Orthorhombic HgBe2SeTe2 from first principles

This crystal was derived from HgZn2SeTe2 (Imm2; itself made from ZnTe by substitution) by replacing Zn by Be.

Method
PBEsol: plane-wave DFT (VASP), gave the structure
PET-MAD-S 1.6+D3(BJ): machine-learned potential, relaxed for itself

Computing times, on virtual CPUs of a shared server
Method | k-points | One run
PBEsol (VASP) | 6×6×6 | 2.1 min on 1 CPU
PET-MAD-S 1.6+D3(BJ) | n/a | under 1 s on 1 CPU
One run is the wall time to compute the 6-atom cell from scratch, at fixed geometry with those k-points, plus any analysis of its bands, orbitals and charges, which differs between methods.

Spin-orbit coupling is left out of the properties listed below, though the crystal holds Hg and Te. In PBEsol, the conduction edge lies off the points of symmetry and was only roughly located, which at times puts the electron mass 10% or more off.

Structure
The crystal is orthorhombic (Imm2). Its primitive cell in POSCAR format:
HgBe2SeTe2
1.0
0 -4.0593 0
-4.0141 0 0
2.0071 -2.0297 -8.8481
Be Se Te Hg
2 1 2 1
Direct
0.8325 0.1675 0.335
0.1755 0.8245 0.6491
0.8957 0.6043 0.2087
0.2544 0.2456 0.4911
0.6001 0.8999 0.7999
0.4919 0.5081 0.0162

Hg has 2 Se at 2.65 and 2 Te at 2.77 Å.

Properties
Property | PBEsol | PET-MAD-S 1.6+D3(BJ)
Band gap (eV) | 0.80 | n/a
Formation energy (eV/atom) | −0.304 | −0.399
Volume per atom (Å³) | 24.03 | 24.18
Bulk modulus (GPa) | n/a | 56
Harmonic-mean electron mass (m_e) | 0.229 | n/a
Harmonic-mean hole mass (m_e) | 0.22 | n/a

In PBEsol the gap is indirect; the valence edge is mainly Te p. Local-orbital PBEsol in the program SIESTA disagrees on the band gap, giving 1.16 eV.

Stability
At 0 K, PET-MAD-S 1.6+D3(BJ) finds no imaginary vibration in a supercell of 24 atoms.